Crystal record: Ti2TaNbSi8 (Cm)

The starting structure is that of TiSi2 (Cmcm), with 1/4 of the Ti replaced by Nb and 1/4 of the Ti replaced by Ta in one ordered arrangement.

How was it computed?
Structure relaxed by PBEsol in the program VASP. Also run on that structure: r2SCAN+rVV10 (VASP). Relaxed separately: the machine-learned potential PET-MAD-S 1.6.

Computing times, on virtual CPUs of a shared server
Method | k-points | One run
PBEsol (VASP) | 6×6×5 | 4.7 min on 1 CPU
r2SCAN+rVV10 (VASP) | 6×6×5 | 4.6 min on 4 CPUs
PET-MAD-S 1.6 | n/a | under 1 s on 1 CPU
One run is the wall time to compute the 12-atom cell from scratch, at fixed geometry with those k-points, plus any analysis of its bands, orbitals and charges, which differs between methods.

The density of states is a broadened average over interpolated bands, and can be 20% or more from the value at the Fermi level itself. The k-mesh alone can make changes of about 3% in the density of states, so its trend here is hardly resolved.

Where are the atoms?
The crystal is monoclinic (Cm). Its primitive cell in extended XYZ format, in Å:
12
Lattice="-0.89 -3.5806 -3.411 -0.89 3.5806 -3.411 7.0014 0 0" pbc="T T T"
Si 5.176 1.79 -4.079
Si 0.631 0 -1.071
Si 2.122 1.792 -5.105
Si 1.662 0 -6.806
Si 5.176 -1.79 -4.079
Si -0.262 0 -4.488
Si 2.122 -1.792 -5.105
Si 2.556 0 -3.397
Ti 0.686 1.786 -2.91
Ti 0.686 -1.786 -2.91
Nb 4.05 0 -5.609
Ta 4.943 0 -2.196

What is known of its stability?
At 0 K, PET-MAD-S 1.6 finds no imaginary vibration in a supercell of 48 atoms.

What does the calculation predict?
Formation energy (eV/atom): PBEsol gives −0.553, PET-MAD-S 1.6 gives −0.479
Volume per atom (Å³): PBEsol gives 14.25, PET-MAD-S 1.6 gives 14.34
Bulk modulus (GPa): PET-MAD-S 1.6 gives 142
Density of states within 0.4 eV of E_F (states/eV per atom): PBEsol gives 0.40, r2SCAN+rVV10 gives 0.36

It has no band gap in PBEsol.